Relaxed structures: Y4IrTe3

The Te and Ir atoms of Y4IrTe3 were arranged in different patterns on the sites that they share. All patterns used one cell of 16 atoms with 8 of these sites, and the atoms and the lattice relaxed.

Y4IrTe3 (Cmmm), Cmmm order, relaxed in r2SCAN (VASP):
{"group": "Cmmm", "cell": {"a": 8.844, "b": 12.311, "c": 4.219}, "sites": [["Ir", "2c", 0, 0.5, 0.5], ["Te", "2d", 0, 0, 0.5], ["Te", "4e", 0.25, 0.25, 0], ["Y", "4g", 0.2094, 0.5, 0], ["Y", "4j", 0, 0.2735, 0.5]]}

Y4IrTe3 (Cmmm), Cmmm order, relaxed in PBEsol (Quantum ESPRESSO):
{"group": "Cmmm", "cell": {"a": 8.709, "b": 12.103, "c": 4.16}, "sites": [["Ir", "2c", 0, 0.5, 0.5], ["Te", "2d", 0, 0, 0.5], ["Te", "4e", 0.25, 0.25, 0], ["Y", "4g", 0.212, 0.5, 0], ["Y", "4j", 0, 0.2709, 0.5]]}

Y4IrTe3 (I4/mmm), unstable to distortion according to a learned potential, relaxed in PBEsol (Quantum ESPRESSO):
{"group": "I4/mmm", "cell": {"a": 8.455, "c": 11.974}, "sites": [["Ir", "2a", 0, 0, 0], ["Ir", "2b", 0, 0, 0.5], ["Te", "4c", 0, 0.5, 0], ["Te", "8f", 0.25, 0.25, 0.25], ["Y", "4d", 0, 0.5, 0.25], ["Y", "4e", 0, 0, 0.2682], ["Y", "8h", 0.2418, 0.2418, 0]]}
